Tetragonal WNi4Pd2Zn from first principles

WNi4Pd2Zn was built from MoPd6Zn (P4/mmm) by replacing 66.7% of the Pd by Ni in an ordered pattern, then replacing Mo by W.

We optimised the atoms and lattice with plane-wave r2SCAN in VASP, keeping the symmetry. We then ran the hybrid HSE06 (VASP) on the result. For comparison we relaxed it with PBEsol (VASP) and the machine-learned potential MACE-MPA-0.

Computing times, on virtual CPUs of a shared Intel Xeon server
Method | k-points | One run
r2SCAN (VASP) | 10×10×5 | 3.3 min on 4 CPUs
PBEsol (VASP) | 10×10×5 | 2.1 min on 1 CPU
MGGAC (VASP) | 10×10×5 | 4.9 min on 2 CPUs
LAK (VASP) | 10×10×5 | 5.7 min on 2 CPUs
HSE06 (VASP) | 8×8×4 | 15 min on 16 CPUs
MACE-MPA-0 | n/a | under 1 s on 1 CPU
One run is the wall time to compute the 8-atom cell from scratch, at fixed geometry with those k-points, plus any analysis of its bands, orbitals and charges, which differs between methods. HSE06 (VASP) takes its exact exchange from every second k-point along each axis.

The properties listed below are for a state with no moment on Ni. HSE06 tends to make a metal's bands too wide and its moments too large, so a GGA is often nearer to measurement. The density of states is a broadened average over interpolated bands, and can be 20% or more from the value at the Fermi level itself.

data_WNi4Pd2Zn
_symmetry_space_group_name_H-M 'P-4m2'
_symmetry_Int_Tables_number 115
_cell_length_a 3.675
_cell_length_b 3.675
_cell_length_c 7.405
_cell_angle_alpha 90
_cell_angle_beta 90
_cell_angle_gamma 90
loop_
_atom_site_label
_atom_site_fract_x
_atom_site_fract_y
_atom_site_fract_z
Zn1 0 0 0.5
W1 0 0 0
Ni1 0.5 0.5 0
Ni2 0.5 0.5 0.5
Pd1 0.5 0 0.2527
Ni3 0 0.5 0.2404

Property | Method and value
Formation energy (eV/atom) | r2SCAN gives −0.117, PBEsol gives −0.174, MACE-MPA-0 gives −0.136
Volume per atom (Å³) | r2SCAN gives 12.50, PBEsol gives 12.32, MACE-MPA-0 gives 12.87
Bulk modulus (GPa) | MACE-MPA-0 gives 180
Density of states at E_F (states/eV per atom) | r2SCAN gives 0.28, HSE06 gives 0.16, PBEsol gives 0.30

It has no band gap in r2SCAN, and the states at the Fermi level are mainly Ni d and W d. It has none in HSE06 either. r2SCAN in the program GPAW has no result, as it didn't converge within the allowed steps.

At 0 K, MACE-MPA-0 finds no imaginary vibration in a supercell of 32 atoms.